Relaxed structures: K3SeO4F

In K3SeO4F, every K atom was replaced by Na or Tl. Each began in the structure of K3SeO4F, and the atoms and the lattice relaxed within its symmetry.

K3SeO4F (I4/mcm), relaxed in LDA (CP2K):
{"group": "I4/mcm", "cell": {"a": 7.059, "c": 11.261}, "sites": [["F", "4c", 0, 0, 0], ["K", "4a", 0, 0, 0.25], ["K", "8h", 0.1845, 0.3155, 0], ["O", "16l", 0.1333, 0.3667, 0.3382], ["Se", "4b", 0, 0.5, 0.25]]}

Na3SeO4F (I4/mcm), unstable to distortion according to a learned potential, relaxed in LDA (CP2K):
{"group": "I4/mcm", "cell": {"a": 6.372, "c": 10.766}, "sites": [["F", "4c", 0, 0, 0], ["Na", "4a", 0, 0, 0.25], ["Na", "8h", 0.1856, 0.3144, 0], ["O", "16l", 0.1444, 0.3556, 0.3449], ["Se", "4b", 0, 0.5, 0.25]]}

Tl3SeO4F (I4/mcm), unstable to distortion according to a learned potential, relaxed in PBEsol (GPAW):
{"group": "I4/mcm", "cell": {"a": 7.461, "c": 11.777}, "sites": [["F", "4c", 0, 0, 0], ["O", "16l", 0.1287, 0.3713, 0.3327], ["Se", "4b", 0, 0.5, 0.25], ["Tl", "4a", 0, 0, 0.25], ["Tl", "8h", 0.1936, 0.3064, 0]]}

Tl3SeO4F (I4/mcm), unstable to distortion according to a learned potential, relaxed in LDA (CP2K):
{"group": "I4/mcm", "cell": {"a": 7.348, "c": 11.642}, "sites": [["F", "4c", 0, 0, 0], ["O", "16l", 0.1308, 0.3692, 0.3337], ["Se", "4b", 0, 0.5, 0.25], ["Tl", "4a", 0, 0, 0.25], ["Tl", "8h", 0.1926, 0.3074, 0]]}

Tl3SeO4F (I4/mcm), held on the lattice of K3SeO4F, relaxed in r2SCAN (VASP):
{"group": "I4/mcm", "cell": {"a": 7.276, "c": 11.448}, "sites": [["F", "4c", 0, 0, 0], ["O", "16l", 0.1314, 0.3686, 0.3334], ["Se", "4b", 0, 0.5, 0.25], ["Tl", "4a", 0, 0, 0.25], ["Tl", "8h", 0.1877, 0.3123, 0]]}

Tl3SeO4F (I4/mcm), held on the lattice of K3SeO4F, relaxed in PBEsol (GPAW):
{"group": "I4/mcm", "cell": {"a": 7.255, "c": 11.437}, "sites": [["F", "4c", 0, 0, 0], ["O", "16l", 0.1325, 0.3675, 0.3344], ["Se", "4b", 0, 0.5, 0.25], ["Tl", "4a", 0, 0, 0.25], ["Tl", "8h", 0.1866, 0.3134, 0]]}

Tl3SeO4F (I4/mcm), held on the lattice of K3SeO4F, relaxed in LDA (CP2K):
{"group": "I4/mcm", "cell": {"a": 7.059, "c": 11.261}, "sites": [["F", "4c", 0, 0, 0], ["O", "16l", 0.1362, 0.3638, 0.3354], ["Se", "4b", 0, 0.5, 0.25], ["Tl", "4a", 0, 0, 0.25], ["Tl", "8h", 0.1833, 0.3167, 0]]}
